Crystal record: Pt2AgGa2 (P-3m1)

Pt2AgGa2 was built from Pt2ZnGa2 (P-3m1) by replacing Zn by Ag.

Method
The geometry is from r2SCAN (our DFT code, 500 eV cutoff) under symmetry constraints. Single-point runs followed with RPA@r2SCAN (VASP). Values from the hybrid HSE06 (our DFT code) and PBEsol (our DFT code) follow a separate relaxation.

Computing times, on virtual CPUs of a shared AMD EPYC server
Method | k-points | One run
r2SCAN (our DFT code) | 10×10×7 | 38 s on 1 CPU
r2SCAN (VASP) | 10×10×7 | not given
PBEsol (our DFT code) | 10×10×7 | 26 s on 1 CPU
SCAN (VASP) | 10×10×7 | not given
TM (VASP) | 10×10×7 | not given
HSE06 (our DFT code) | 8×8×6 | 38 s on 4 CPUs
HISS (our DFT code) | 8×8×6 | 34 s on 4 CPUs
RPA@r2SCAN (VASP) | n/a | not given
One run is the wall time to compute the 5-atom cell from scratch, at fixed geometry with those k-points, plus any analysis of its bands, orbitals and charges, which differs between methods. The RPA's time for a cell covers about twenty starts of its program, on the primitive cell and several k-meshes, which count as one run.

The RPA's numerical error is about 5 meV per atom in a crystal with a clear gap and 15 in one without, or at times three times that, so it doesn't resolve smaller differences. HSE06 tends to make a metal's bands too wide and its moments too large, so a GGA is often nearer to measurement. The density of states is a broadened average over interpolated bands, and can be 20% or more from the value at the Fermi level itself.

Structure
Trigonal, P-3m1 (No. 164), with a = 4.361 Å, c = 5.208 Å
Ag 1a (0, 0, 0)
Ga 2d (2/3, 1/3, 0.322)
Pt 2d (1/3, 2/3, 0.202)

Properties
Property | r2SCAN | HSE06 | PBEsol | RPA@r2SCAN
Formation energy (eV/atom) | −0.432 | −0.494 | −0.388 | −0.408
Volume per atom (Å³) | 17.16 | 17.23 | 16.89 | n/a
Bulk modulus (GPa) | n/a | 141 | 152 | n/a
Density of states at E_F (states/eV per atom) | 0.32 | 0.29 | 0.34 | n/a
Shear modulus (GPa) | n/a | 14 | n/a | n/a
Debye temperature from elasticity (K) | n/a | 143 | n/a | n/a
Highest phonon at Γ (cm⁻¹) | 203 | 207 | 212 | n/a

It has no band gap in r2SCAN. It has none in HSE06 or HISS either.

Stability
At 0 K, r2SCAN finds no imaginary vibration at the zone centre.